Relaxed structures: ZrFe2

Biaxial strain was applied to ZrFe2 in the (001) plane. Positive strain is tensile. The atoms and the rest of the lattice relaxed, so that the only stress is the imposed one.

ZrFe2 (Fd-3m), -0.5% biaxial strain in the (001) plane, spin-polarized, relaxed in PBEsol (VASP):
{"group": "I4_1/amd", "origin": 2, "cell": {"a": 4.867, "c": 6.956}, "sites": [["Fe", "8c", 0, 0, 0], ["Zr", "4b", 0, 0.25, 0.375]]}

ZrFe2 (Fd-3m), -1% biaxial strain in the (001) plane, spin-polarized, relaxed in PBEsol (VASP):
{"group": "I4_1/amd", "origin": 2, "cell": {"a": 4.843, "c": 6.993}, "sites": [["Fe", "8c", 0, 0, 0], ["Zr", "4b", 0, 0.25, 0.375]]}

ZrFe2 (Fd-3m), -1.5% biaxial strain in the (001) plane, spin-polarized, relaxed in PBEsol (VASP):
{"group": "I4_1/amd", "origin": 2, "cell": {"a": 4.818, "c": 7.03}, "sites": [["Fe", "8c", 0, 0, 0], ["Zr", "4b", 0, 0.25, 0.375]]}

ZrFe2 (Fd-3m), -1.5% biaxial strain in the (001) plane, other dimensions held, spin-polarized, relaxed in PBEsol (VASP):
{"group": "I4_1/amd", "origin": 2, "cell": {"a": 4.818, "c": 6.918}, "sites": [["Fe", "8c", 0, 0, 0], ["Zr", "4b", 0, 0.25, 0.375]]}
